Crystal record: Sc2GaP (R-3m)

This crystal was built from Zr2GaP (R-3m) by replacing Zr by Sc.

Method
The geometry is from r2SCAN (500 eV cutoff) under symmetry constraints. Values from PBEsol follow a separate relaxation.

Computing times, on virtual CPUs of a shared AMD EPYC server
Method | k-points | One run
r2SCAN | 12×12×12 | 49 s on 1 CPU
PBEsol | 12×12×12 | 35 s on 1 CPU
r2SCAN+SOC | 12×12×12 | 72 s on 1 CPU
HSE06 | 10×10×10 | 25 s on 8 CPUs
One run is the wall time to compute the 4-atom cell from scratch, at fixed geometry with those k-points, plus any analysis of its bands, orbitals and charges, which differs between methods.

The formation energy's elemental references include orthorhombic P. The plasma energy is the unscreened one, from the bands' slopes on the Fermi surface, which was sampled on a fine grid of its own, and not on the k-mesh. It is not the plasmon's energy, which is shifted by transitions between bands. Among metals that have been measured, Drude fits to optical data mostly come within 10% of such values for simple and noble metals. They are up to about 40% lower for transition metals and their compounds, and lower still for strongly correlated ones. The mean over directions is a root mean square. The resistivity is only the part that phonons cause in a perfect, ordered crystal, by the Boltzmann equation with harmonic phonons and no thermal expansion. In tests, half of 74 compounds measured 1.1 to 2 times r2SCAN's value, or 1.2 to 2.1 times PBEsol's, in part from their defects. A quarter measured more, carbides often several times as much, and a few about a third less than was computed. The mean over directions is the inverse of the mean conductivity, and is near a polycrystal's value.

Properties
Property | Method and value
Formation energy (eV/atom) | r2SCAN gives −1.076, PBEsol gives −0.993
Volume per atom (Å³) | r2SCAN gives 20.13, PBEsol gives 19.42
Resistivity from phonons at 300 K (mean over directions), in μΩ cm | PBEsol gives 33.5
Drude plasma energy (mean over directions), in eV | r2SCAN gives 4.44, PBEsol gives 4.20

It has no band gap in r2SCAN, and the states at the Fermi level are mainly Sc d and Ga p. It has none in HSE06 either.

Stability
At 0 K, r2SCAN finds an imaginary vibration in a supercell of 256 atoms, which may only come from too few k-points, though PBEsol finds no imaginary vibration in a supercell of 256 atoms.

Structure
The crystal is trigonal (R-3m). Its primitive cell in POSCAR format:
Sc2GaP
1.0
1.815 3.1436 0
-1.815 3.1436 0
0 -2.0957 7.055
P Ga Sc
1 1 2
Direct
0.5 0.5 0.5
0 0 0
0.2386 0.2386 0.7159
0.7614 0.7614 0.2841